Relaxed structures: Ca5N2Se2

In Ca5N2Se2, a fraction x of the Se atoms was replaced by S. Every composition used one cell of 18 atoms with 4 of these sites, and the atoms and the lattice relaxed.

Ca5N2Se2 (C2/m), relaxed in HSE06 (our DFT code):
{"group": "C2/m", "cell": {"a": 13.3, "b": 4.725, "c": 7.612, "beta": 124.53}, "sites": [["Ca", "2a", 0, 0, 0], ["Ca", "4i", 0.116, 0, 0.7247], ["Ca", "4i", 0.1514, 0.5, 0.3893], ["N", "4i", 0.1144, 0, 0.4176], ["Se", "4i", 0.1243, 0.5, 0.9631]]}

Ca5N2Se2 (C2/m), relaxed in PBEsol (our DFT code):
{"group": "C2/m", "cell": {"a": 13.147, "b": 4.713, "c": 7.496, "beta": 124.66}, "sites": [["Ca", "2a", 0, 0, 0], ["Ca", "4i", 0.1169, 0, 0.7266], ["Ca", "4i", 0.1513, 0.5, 0.3917], ["N", "4i", 0.1145, 0, 0.4167], ["Se", "4i", 0.1232, 0.5, 0.9607]]}

Ca5N2Se2 (C2/m), relaxed in r2SCAN (our DFT code):
{"group": "C2/m", "cell": {"a": 13.305, "b": 4.735, "c": 7.574, "beta": 124.6}, "sites": [["Ca", "2a", 0, 0, 0], ["Ca", "4i", 0.1166, 0, 0.7258], ["Ca", "4i", 0.1517, 0.5, 0.3895], ["N", "4i", 0.115, 0, 0.4176], ["Se", "4i", 0.1236, 0.5, 0.9616]]}

Ca5N2Se2 (C2/m), relaxed in vdW-DF3-opt2 (Quantum ESPRESSO):
{"group": "C2/m", "cell": {"a": 13.223, "b": 4.736, "c": 7.502, "beta": 124.56}, "sites": [["Ca", "2a", 0, 0, 0], ["Ca", "4i", 0.1172, 0, 0.7266], ["Ca", "4i", 0.1517, 0.5, 0.3916], ["N", "4i", 0.1152, 0, 0.4165], ["Se", "4i", 0.1232, 0.5, 0.9598]]}

Ca5N2Se2 (C2/m), relaxed in r2SCAN+D4 (our DFT code):
{"group": "C2/m", "cell": {"a": 13.264, "b": 4.733, "c": 7.53, "beta": 124.59}, "sites": [["Ca", "2a", 0, 0, 0], ["Ca", "4i", 0.1168, 0, 0.7262], ["Ca", "4i", 0.1518, 0.5, 0.3904], ["N", "4i", 0.1153, 0, 0.4172], ["Se", "4i", 0.1235, 0.5, 0.9605]]}

Ca10N4Se3S (P1), relaxed in PBEsol (our DFT code):
18
Lattice="6.5466 -2.3404 -0.0074 2.2907 2.3403 6.1467 -4.2563 -4.682 6.1549" pbc="T T T"
Ca 3.871 -2.268 1.669
Ca 0.292 -2.331 2.391
N 6.242 -2.326 2.56
N 2.562 -2.327 3.588
Ca 1.943 0 3.77
Ca 4.967 -2.33 4.473
Se 4.092 -4.693 5.905
Se 4.057 0.012 5.925
Ca 2.26 -2.37 6.128
S 0.574 -4.679 6.362
Se 0.484 -0.004 6.418
Ca -0.374 -2.414 7.856
Ca 2.605 -4.692 8.516
N 2.011 -2.356 8.718
N -1.706 -2.356 9.741
Ca 4.283 -2.342 9.858
Ca 0.806 -2.353 10.677
Ca 4.549 -4.654 12.238

Ca10N4Se3S (P1), relaxed in r2SCAN (our DFT code):
18
Lattice="6.6245 -2.3508 -0.0007 2.3243 2.3507 6.2198 -4.3007 -4.703 6.2214" pbc="T T T"
Ca 3.923 -2.282 1.699
Ca 0.312 -2.34 2.404
N 6.32 -2.337 2.604
N 2.596 -2.338 3.628
Ca 1.958 -0.001 3.825
Ca 5.029 -2.341 4.526
Se 4.147 -4.716 5.985
Se 4.118 0.014 6.002
Ca 2.296 -2.38 6.202
S 0.582 -4.699 6.43
Se 0.498 -0.005 6.483
Ca -0.37 -2.42 7.951
Ca 2.657 -4.714 8.607
N 2.045 -2.366 8.826
N -1.72 -2.365 9.847
Ca 4.325 -2.351 9.992
Ca 0.824 -2.362 10.795
Ca 4.617 -4.675 12.378

Ca10N4Se3S (P1), relaxed in vdW-DF3-opt2 (Quantum ESPRESSO):
18
Lattice="6.5831 -2.3506 0.0077 2.3177 2.3505 6.1675 -4.2659 -4.7025 6.1606" pbc="T T T"
Ca 3.894 -2.274 1.682
Ca 0.304 -2.342 2.399
N 6.29 -2.335 2.58
N 2.577 -2.336 3.604
Ca 1.956 0.001 3.786
Ca 5.006 -2.339 4.496
Se 4.133 -4.715 5.923
Se 4.098 0.013 5.946
Ca 2.288 -2.38 6.151
S 0.589 -4.699 6.38
Se 0.496 -0.004 6.443
Ca -0.36 -2.428 7.874
Ca 2.645 -4.712 8.542
N 2.051 -2.367 8.742
N -1.701 -2.367 9.761
Ca 4.326 -2.352 9.894
Ca 0.838 -2.364 10.705
Ca 4.604 -4.674 12.282

Ca10N4Se3S (P1), relaxed in r2SCAN+D4 (our DFT code):
18
Lattice="6.6036 -2.35 0.0055 2.3229 2.35 6.1869 -4.2812 -4.7014 6.1821" pbc="T T T"
Ca 3.909 -2.28 1.69
Ca 0.313 -2.341 2.399
N 6.307 -2.335 2.59
N 2.586 -2.337 3.611
Ca 1.957 0 3.802
Ca 5.019 -2.34 4.506
Se 4.142 -4.714 5.946
Se 4.112 0.013 5.966
Ca 2.295 -2.379 6.173
S 0.584 -4.698 6.399
Se 0.499 -0.004 6.455
Ca -0.363 -2.421 7.902
Ca 2.656 -4.711 8.566
N 2.052 -2.366 8.773
N -1.709 -2.365 9.79
Ca 4.326 -2.351 9.936
Ca 0.831 -2.361 10.735
Ca 4.615 -4.674 12.322

Ca5N2SeS (Cm), relaxed in PBEsol (our DFT code):
{"group": "Cm", "cell": {"a": 13.044, "b": 4.645, "c": 7.488, "beta": 124.85}, "sites": [["Ca", "2a", 0.008, 0, 0.0106], ["Ca", "2a", 0.113, 0, 0.7244], ["Ca", "2a", 0.1522, 0.5, 0.3902], ["Ca", "2a", 0.3536, 0, 0.6175], ["Ca", "2a", 0.3757, 0.5, 0.2628], ["N", "2a", 0.1147, 0, 0.4158], ["N", "2a", 0.3873, 0.5, 0.5808], ["S", "2a", 0.1205, 0.5, 0.9629], ["Se", "2a", 0.375, 0, 0.0352]]}

Ca5N2SeS (Cm), relaxed in r2SCAN (our DFT code):
{"group": "Cm", "cell": {"a": 13.195, "b": 4.668, "c": 7.563, "beta": 124.77}, "sites": [["Ca", "2a", 0.0076, 0, 0.0104], ["Ca", "2a", 0.1126, 0, 0.7237], ["Ca", "2a", 0.1526, 0.5, 0.388], ["Ca", "2a", 0.353, 0, 0.6189], ["Ca", "2a", 0.3763, 0.5, 0.2638], ["N", "2a", 0.1153, 0, 0.4165], ["N", "2a", 0.387, 0.5, 0.5802], ["S", "2a", 0.1211, 0.5, 0.9641], ["Se", "2a", 0.3744, 0, 0.0345]]}

Ca5N2SeS (Cm), relaxed in vdW-DF3-opt2 (Quantum ESPRESSO):
{"group": "Cm", "cell": {"a": 13.113, "b": 4.664, "c": 7.498, "beta": 124.76}, "sites": [["Ca", "2a", 0.0075, 0, 0.0095], ["Ca", "2a", 0.1132, 0, 0.7246], ["Ca", "2a", 0.1524, 0.5, 0.3896], ["Ca", "2a", 0.3531, 0, 0.6173], ["Ca", "2a", 0.3757, 0.5, 0.263], ["N", "2a", 0.1154, 0, 0.4161], ["N", "2a", 0.387, 0.5, 0.5815], ["S", "2a", 0.1208, 0.5, 0.9625], ["Se", "2a", 0.375, 0, 0.036]]}

Ca5N2SeS (Cm), relaxed in r2SCAN+D4 (our DFT code):
{"group": "Cm", "cell": {"a": 13.152, "b": 4.665, "c": 7.522, "beta": 124.77}, "sites": [["Ca", "2a", 0.0073, 0, 0.0095], ["Ca", "2a", 0.1129, 0, 0.7242], ["Ca", "2a", 0.1526, 0.5, 0.3886], ["Ca", "2a", 0.3528, 0, 0.618], ["Ca", "2a", 0.3762, 0.5, 0.2637], ["N", "2a", 0.1155, 0, 0.4164], ["N", "2a", 0.3869, 0.5, 0.5809], ["S", "2a", 0.1211, 0.5, 0.9632], ["Se", "2a", 0.3746, 0, 0.0354]]}

Ca10N4SeS3 (P1), relaxed in PBEsol (our DFT code):
18
Lattice="6.4898 -2.307 -0.0322 2.2473 2.3067 6.1121 -4.2428 -4.6149 6.1452" pbc="T T T"
Ca 3.864 -2.316 1.657
Ca 0.307 -2.31 2.315
N 6.181 -2.32 2.528
N 2.552 -2.322 3.566
Ca 1.943 -0.007 3.747
Ca 4.954 -2.378 4.493
S 3.962 -4.618 5.918
Se 4.043 0.003 5.86
Ca 2.223 -2.334 6.1
S 0.505 -4.603 6.344
S 0.532 -0.013 6.329
Ca -0.445 -2.3 7.759
Ca 2.521 -4.613 8.471
N 1.932 -2.295 8.668
N -1.71 -2.294 9.705
Ca 4.173 -2.301 9.879
Ca 0.695 -2.237 10.613
Ca 4.462 -4.589 12.187

Ca10N4SeS3 (P1), relaxed in r2SCAN (our DFT code):
18
Lattice="6.5634 -2.319 -0.025 2.28 2.3187 6.1817 -4.2838 -4.6391 6.2075" pbc="T T T"
Ca 3.911 -2.327 1.684
Ca 0.324 -2.321 2.334
N 6.255 -2.331 2.567
N 2.582 -2.334 3.604
Ca 1.955 -0.008 3.802
Ca 5.012 -2.387 4.541
Se 4.097 0.003 5.936
S 4.021 -4.642 5.991
Ca 2.257 -2.345 6.169
S 0.517 -4.626 6.408
S 0.54 -0.014 6.394
Ca -0.437 -2.313 7.85
Ca 2.575 -4.637 8.555
N 1.967 -2.308 8.77
N -1.722 -2.306 9.805
Ca 4.218 -2.312 10
Ca 0.714 -2.253 10.724
Ca 4.529 -4.613 12.325

Ca10N4SeS3 (P1), relaxed in vdW-DF3-opt2 (Quantum ESPRESSO):
18
Lattice="6.5232 -2.3157 -0.0192 2.2713 2.3155 6.1348 -4.2523 -4.6325 6.1549" pbc="T T T"
Ca 3.887 -2.326 1.668
Ca 0.32 -2.318 2.319
N 6.224 -2.33 2.547
N 2.567 -2.331 3.58
Ca 1.956 -0.008 3.763
Ca 4.99 -2.391 4.516
S 3.997 -4.635 5.944
Se 4.082 0.003 5.879
Ca 2.248 -2.342 6.123
S 0.516 -4.62 6.368
S 0.544 -0.014 6.35
Ca -0.433 -2.307 7.781
Ca 2.554 -4.63 8.501
N 1.965 -2.303 8.698
N -1.706 -2.302 9.731
Ca 4.207 -2.309 9.92
Ca 0.721 -2.242 10.647
Ca 4.511 -4.606 12.233

Ca10N4SeS3 (P1), relaxed in r2SCAN+D4 (our DFT code):
18
Lattice="6.5427 -2.3166 -0.0201 2.2773 2.3164 6.153 -4.2657 -4.6344 6.1739" pbc="T T T"
Ca 3.9 -2.325 1.676
Ca 0.325 -2.319 2.325
N 6.241 -2.33 2.557
N 2.574 -2.332 3.589
Ca 1.954 -0.008 3.78
Ca 5 -2.387 4.524
Se 4.092 0.003 5.904
S 4.014 -4.637 5.962
Ca 2.254 -2.343 6.141
S 0.517 -4.621 6.382
S 0.541 -0.014 6.367
Ca -0.431 -2.31 7.809
Ca 2.57 -4.632 8.52
N 1.971 -2.305 8.727
N -1.712 -2.303 9.758
Ca 4.214 -2.31 9.951
Ca 0.72 -2.248 10.674
Ca 4.524 -4.609 12.268

Ca5N2S2 (C2/m), relaxed in HSE06 (our DFT code):
{"group": "C2/m", "cell": {"a": 13.061, "b": 4.603, "c": 7.548, "beta": 124.91}, "sites": [["Ca", "2a", 0, 0, 0], ["Ca", "4i", 0.1189, 0, 0.7331], ["Ca", "4i", 0.1481, 0.5, 0.3796], ["N", "4i", 0.1122, 0, 0.417], ["S", "4i", 0.1236, 0.5, 0.9683]]}

Ca5N2S2 (C2/m), relaxed in PBEsol (our DFT code):
{"group": "C2/m", "cell": {"a": 12.923, "b": 4.582, "c": 7.457, "beta": 125.01}, "sites": [["Ca", "2a", 0, 0, 0], ["Ca", "4i", 0.1197, 0, 0.7348], ["Ca", "4i", 0.1476, 0.5, 0.3805], ["N", "4i", 0.1122, 0, 0.4167], ["S", "4i", 0.1226, 0.5, 0.9664]]}

Ca5N2S2 (C2/m), relaxed in r2SCAN (our DFT code):
{"group": "C2/m", "cell": {"a": 13.066, "b": 4.607, "c": 7.53, "beta": 124.93}, "sites": [["Ca", "2a", 0, 0, 0], ["Ca", "4i", 0.1191, 0, 0.7339], ["Ca", "4i", 0.1482, 0.5, 0.3792], ["N", "4i", 0.1126, 0, 0.4173], ["S", "4i", 0.1232, 0.5, 0.9673]]}

Ca5N2S2 (C2/m), relaxed in vdW-DF3-opt2 (Quantum ESPRESSO):
{"group": "C2/m", "cell": {"a": 12.987, "b": 4.598, "c": 7.474, "beta": 124.92}, "sites": [["Ca", "2a", 0, 0, 0], ["Ca", "4i", 0.1197, 0, 0.7349], ["Ca", "4i", 0.1479, 0.5, 0.3802], ["N", "4i", 0.1126, 0, 0.4167], ["S", "4i", 0.1228, 0.5, 0.9661]]}

Ca5N2S2 (C2/m), relaxed in r2SCAN+D4 (our DFT code):
{"group": "C2/m", "cell": {"a": 13.025, "b": 4.601, "c": 7.495, "beta": 124.92}, "sites": [["Ca", "2a", 0, 0, 0], ["Ca", "4i", 0.1193, 0, 0.7341], ["Ca", "4i", 0.1483, 0.5, 0.3798], ["N", "4i", 0.1127, 0, 0.4171], ["S", "4i", 0.1231, 0.5, 0.9666]]}
